Trigonal Pb2ZnSnTe4 from first principles

Pb2ZnSnTe4 was derived from Pb2CdSnTe4 (R3m; itself made from PbTe by substitution) by replacing Cd by Zn.

Method
VASP relaxed the cell in PBEsol, with PBE PAW potentials (Zn, Sn_d, Te, Pb_d), a 450 eV cutoff, Gaussian smearing of 0.1 eV. That geometry also served for the hybrid HSE06 (VASP). A copy was also relaxed with the machine-learned potential PET-OMAD-S.

Computing times, on virtual CPUs of a shared Intel Xeon server
Method | k-points | One run
PBEsol (VASP) | 9×9×9 | 3.3 min on 4 CPUs
HSE06 (VASP) | 8×8×8 | 2 h on 16 CPUs
PET-OMAD-S | n/a | under 1 s on 1 CPU
One run is the wall time to compute the 8-atom cell from scratch, at fixed geometry with those k-points, plus any analysis of its bands, orbitals and charges, which differs between methods. HSE06 (VASP) takes its exact exchange from every second k-point along each axis.

A machine-learned potential finds that this structure, once disturbed, distorts and gains at least 52 meV per atom. HSE06 tends to make a metal's bands too wide and its moments too large, so a GGA is often nearer to measurement. The density of states is a broadened average over interpolated bands, and can be 20% or more from the value at the Fermi level itself.

Structure
The crystal is trigonal, R3m (No. 160, hexagonal axes), with a = 4.380 Å, c = 43.292 Å. Its sites are Zn 3a (0, 0, 0.6252); Sn 3a (0, 0, 0.8805); Te 3a (0, 0, 0.9899), 3a (0, 0, 0.7475), 3a (0, 0, 0.5043), 3a (0, 0, 0.2554); Pb 3a (0, 0, 0.3705), 3a (0, 0, 0.1267).

Properties
Formation energy (eV/atom): PBEsol gives −0.271, PET-OMAD-S gives −0.286
Volume per atom (Å³): PBEsol gives 29.97, PET-OMAD-S gives 29.85
Bulk modulus (GPa): PET-OMAD-S gives 44
Density of states at E_F (states/eV per atom): PBEsol gives 0.13, HSE06 gives 0.05

It has no band gap in PBEsol. It has none in HSE06 either.

Stability
At 0 K, PET-OMAD-S finds no imaginary vibration in a supercell of 32 atoms.